Relaxed structures: Ta2Si

In Ta2Si, one Si atom in 8 was replaced by Ni or As. All runs used one cell of 24 atoms, in which the atoms and the lattice relaxed.

Ni substituting for Si in Ta2Si (I4/mcm), 1 in 8, relaxed in r2SCAN:
{"group": "I422", "cell": {"a": 8.745, "c": 10.01}, "sites": [["Ni", "2b", 0, 0, 0.5], ["Si", "2a", 0, 0, 0], ["Si", "4c", 0, 0.5, 0], ["Si", "4d", 0, 0.5, 0.25], ["Si", "4e", 0, 0, 0.2578], ["Ta", "16k", 0.0871, 0.2489, 0.1266], ["Ta", "16k", 0.0893, 0.2483, 0.6231]]}

Ni substituting for Si in Ta2Si (I4/mcm), 1 in 8, relaxed in PBEsol:
{"group": "I422", "cell": {"a": 8.702, "c": 9.981}, "sites": [["Ni", "2b", 0, 0, 0.5], ["Si", "2a", 0, 0, 0], ["Si", "4c", 0, 0.5, 0], ["Si", "4d", 0, 0.5, 0.25], ["Si", "4e", 0, 0, 0.2581], ["Ta", "16k", 0.0873, 0.2488, 0.1267], ["Ta", "16k", 0.0898, 0.2483, 0.623]]}

Ni substituting for Si in Ta2Si (I4/mcm), 1 in 8, relaxed in r2SCAN+rVV10:
{"group": "I422", "cell": {"a": 8.725, "c": 9.987}, "sites": [["Ni", "2b", 0, 0, 0.5], ["Si", "2a", 0, 0, 0], ["Si", "4c", 0, 0.5, 0], ["Si", "4d", 0, 0.5, 0.25], ["Si", "4e", 0, 0, 0.2578], ["Ta", "16k", 0.0872, 0.2489, 0.1266], ["Ta", "16k", 0.0894, 0.2482, 0.6231]]}

As substituting for Si in Ta2Si (I4/mcm), 1 in 8, relaxed in r2SCAN:
{"group": "I422", "cell": {"a": 8.716, "c": 10.165}, "sites": [["As", "2b", 0, 0, 0.5], ["Si", "2a", 0, 0, 0], ["Si", "4c", 0, 0.5, 0], ["Si", "4d", 0, 0.5, 0.25], ["Si", "4e", 0, 0, 0.2436], ["Ta", "16k", 0.0856, 0.2516, 0.6274], ["Ta", "16k", 0.0873, 0.2508, 0.1242]]}

As substituting for Si in Ta2Si (I4/mcm), 1 in 8, relaxed in PBEsol:
{"group": "I422", "cell": {"a": 8.67, "c": 10.144}, "sites": [["As", "2b", 0, 0, 0.5], ["Si", "2a", 0, 0, 0], ["Si", "4c", 0, 0.5, 0], ["Si", "4d", 0, 0.5, 0.25], ["Si", "4e", 0, 0, 0.244], ["Ta", "16k", 0.0861, 0.2514, 0.6272], ["Ta", "16k", 0.0877, 0.2507, 0.1243]]}

As substituting for Si in Ta2Si (I4/mcm), 1 in 8, relaxed in r2SCAN+rVV10:
{"group": "I422", "cell": {"a": 8.698, "c": 10.138}, "sites": [["As", "2b", 0, 0, 0.5], ["Si", "2a", 0, 0, 0], ["Si", "4c", 0, 0.5, 0], ["Si", "4d", 0, 0.5, 0.25], ["Si", "4e", 0, 0, 0.2437], ["Ta", "16k", 0.0858, 0.2516, 0.6273], ["Ta", "16k", 0.0874, 0.2508, 0.1242]]}
